Relaxed structures: Zr4GeSi

One point defect at a time was put into Zr4GeSi: Ge-on-Si antisite; H interstitial; Kr interstitial. The perfect cell has 24 atoms. Its lattice was held, and the atoms relaxed.

Zr4GeSi (P4/mcc), relaxed in PBEsol:
{"group": "P4/mcc", "cell": {"a": 6.579, "c": 5.309}, "sites": [["Ge", "2a", 0, 0, 0.25], ["Si", "2c", 0.5, 0.5, 0.25], ["Zr", "8m", 0.1596, 0.3456, 0]]}

A neutral Ge-on-Si antisite in Zr4GeSi (P4/mcc), 24-atom cell, relaxed in r2SCAN:
{"group": "I422", "cell": {"a": 9.41, "c": 10.69}, "sites": [["Ge", "2b", 0, 0, 0.5], ["Ge", "4c", 0, 0.5, 0], ["Ge", "4d", 0, 0.5, 0.25], ["Si", "2a", 0, 0, 0], ["Si", "4e", 0, 0, 0.2466], ["Zr", "16k", 0.0933, 0.2482, 0.3738], ["Zr", "16k", 0.0934, 0.2477, 0.875]]}

A neutral Ge-on-Si antisite in Zr4GeSi (P4/mcc), 24-atom cell, relaxed in PBEsol:
{"group": "I422", "cell": {"a": 9.304, "c": 10.617}, "sites": [["Ge", "2b", 0, 0, 0.5], ["Ge", "4c", 0, 0.5, 0], ["Ge", "4d", 0, 0.5, 0.25], ["Si", "2a", 0, 0, 0], ["Si", "4e", 0, 0, 0.2469], ["Zr", "16k", 0.0932, 0.2483, 0.3738], ["Zr", "16k", 0.0932, 0.2478, 0.875]]}

A neutral H interstitial in Zr4GeSi (P4/mcc), 24-atom cell, relaxed in r2SCAN:
{"group": "F222", "cell": {"a": 10.69, "b": 13.308, "c": 13.308}, "sites": [["Ge", "8g", 0, 0, 0.2505], ["Ge", "8i", 0.25, 0.0003, 0.75], ["H", "4d", 0.25, 0.25, 0.75], ["Si", "8f", 0, 0.2495, 0.5], ["Si", "8h", 0.25, 0.25, 0.5002], ["Zr", "16k", 0.1236, 0.1707, 0.6679], ["Zr", "16k", 0.124, 0.0798, 0.9229], ["Zr", "16k", 0.1248, 0.1728, 0.1702], ["Zr", "16k", 0.1265, 0.0794, 0.4232]]}

A neutral H interstitial in Zr4GeSi (P4/mcc), 24-atom cell, relaxed in PBEsol:
{"group": "F222", "cell": {"a": 10.617, "b": 13.158, "c": 13.158}, "sites": [["Ge", "8g", 0, 0, 0.2505], ["Ge", "8i", 0.25, 0.0002, 0.75], ["H", "4d", 0.25, 0.25, 0.75], ["Si", "8f", 0, 0.2494, 0.5], ["Si", "8h", 0.25, 0.25, 0.5001], ["Zr", "16k", 0.1237, 0.1704, 0.6678], ["Zr", "16k", 0.1239, 0.0799, 0.9227], ["Zr", "16k", 0.1249, 0.1727, 0.1702], ["Zr", "16k", 0.1266, 0.0793, 0.4231]]}

A neutral Kr interstitial in Zr4GeSi (P4/mcc), 24-atom cell, relaxed in r2SCAN:
25
Lattice="6.6541 0 5.345 0 6.6541 5.345 -6.6541 0 5.345" pbc="T T T"
Ge 0.032 0.102 1.345
Ge 0.032 0.102 4.051
Zr -1.064 4.363 5.344
Zr -2.28 1.061 5.376
Zr 4.374 1.061 5.365
Zr 1.057 2.31 5.391
Si 3.392 3.292 6.628
Si -3.417 3.292 6.67
Zr -4.335 1.045 8.043
Zr 2.185 1.196 8.043
Zr -1.197 1.844 8.043
Zr 5.595 2.309 8.043
Kr -0.918 4.249 8.043
Zr -5.591 4.337 8.043
Zr 1.5 4.471 8.043
Zr 4.404 5.543 8.043
Zr -2.661 5.958 8.043
Si -3.417 3.292 9.416
Si 3.392 3.292 9.458
Zr 1.057 2.31 10.695
Zr -1.064 4.363 10.742
Zr -4.36 5.569 10.722
Zr 2.294 5.569 10.709
Ge 0.051 6.582 12.008
Ge 0.051 6.582 14.768

A neutral Kr interstitial in Zr4GeSi (P4/mcc), 24-atom cell, relaxed in PBEsol:
25
Lattice="6.5788 0 5.3086 0 6.5788 5.3086 -6.5788 0 5.3086" pbc="T T T"
Ge 0.03 0.097 1.339
Ge 0.03 0.097 4.02
Zr -2.255 1.043 5.341
Zr 4.324 1.043 5.327
Zr -1.05 4.313 5.319
Zr 1.043 2.285 5.36
Si -3.374 3.256 6.634
Si 3.361 3.254 6.585
Zr -4.291 1.035 7.988
Zr 2.149 1.194 7.988
Zr -1.19 1.821 7.988
Zr 5.537 2.285 7.988
Kr -0.915 4.206 7.988
Zr -5.532 4.282 7.988
Zr 1.483 4.429 7.988
Zr 4.362 5.474 7.988
Zr -2.645 5.903 7.988
Si -3.374 3.256 9.343
Si 3.361 3.253 9.391
Zr 1.043 2.285 10.616
Zr 2.274 5.508 10.634
Zr -1.05 4.313 10.658
Zr -4.305 5.508 10.651
Ge 0.053 6.501 11.926
Ge 0.053 6.501 14.668
